InFeIr2 (Pm-3m)

InFeIr2 was modelled from MgFeIr2 (Fm-3m) by replacing Mg by In, then rearranging the In and Fe atoms into a pattern of space group Pm-3m.

Method
The geometry is from PBEsol (VASP, 450 eV cutoff) under symmetry constraints. Single-point runs followed with r2SCAN (GPAW) and r2SCAN-L (VASP). Values from the machine-learned potential MACE-MPA-0 follow a separate relaxation.

Computing times, on virtual CPUs of a shared Intel Xeon server
Method | k-points | One run
PBEsol (VASP) | 5×5×5 | not given
r2SCAN (GPAW) | 5×5×5 | 20 min on 8 CPUs
r2SCAN-L (VASP) | 5×5×5 | not given
MACE-MPA-0 | n/a | under 1 s on 1 CPU
PBEsol+DMFT (w2dynamics) | 6×6×6 | not given
One run is the wall time to compute the 16-atom cell from scratch, at fixed geometry with those k-points, plus any analysis of its bands, orbitals and charges, which differs between methods. DMFT's k-points and times are for primitive cells, which can have fewer atoms, and one run covers its bands and all the iterations of its loop.

r2SCAN-L is an orbital-free form of r2SCAN, which takes the density's Laplacian in place of the kinetic energy density. The density of states is a broadened average over interpolated bands, and can be 20% or more from the value at the Fermi level itself. The spins were started parallel, and another order may lie lower.

Properties
Property | PBEsol | MACE-MPA-0 | r2SCAN | r2SCAN-L
Formation energy (eV/atom) | 0.051 | 0.024 | n/a | n/a
Spin moment per atom (μB) | 1.05 | n/a | 1.13 | 1.07
Volume per atom (Å³) | 14.91 | 15.56 | n/a | n/a
Density of states within 0.4 eV of E_F (states/eV per atom) | 0.80 | n/a | 0.51 | 0.58

It has no band gap in PBEsol, and the states at the Fermi level are mainly Fe d and Ir d. Dynamical mean-field theory (PBEsol+DMFT in w2dynamics; U = 6.6 eV and J = 0.82 eV on Fe d) describes the paramagnet at 600 K. Such results depend on U and J. The paramagnet is a bad metal, in which d electrons of Fe scatter too strongly to form quasiparticles, so it has no mass enhancement. It has unscreened d moments of up to 2.9 μB.

Stability
At 0 K, MACE-MPA-0 finds almost no stiffness against one strain. In PBEsol another ordering, of space group P4/mmm, lies 39 meV/atom lower.

Structure
data_InFeIr2
_symmetry_space_group_name_H-M 'Pm-3m'
_symmetry_Int_Tables_number 221
_cell_length_a 6.202
_cell_length_b 6.202
_cell_length_c 6.202
_cell_angle_alpha 90
_cell_angle_beta 90
_cell_angle_gamma 90
loop_
_atom_site_label
_atom_site_fract_x
_atom_site_fract_y
_atom_site_fract_z
In1 0 0 0.5
Fe1 0.5 0.5 0.5
Fe2 0 0.5 0.5
In2 0 0 0
Ir1 0.2637 0.2637 0.2637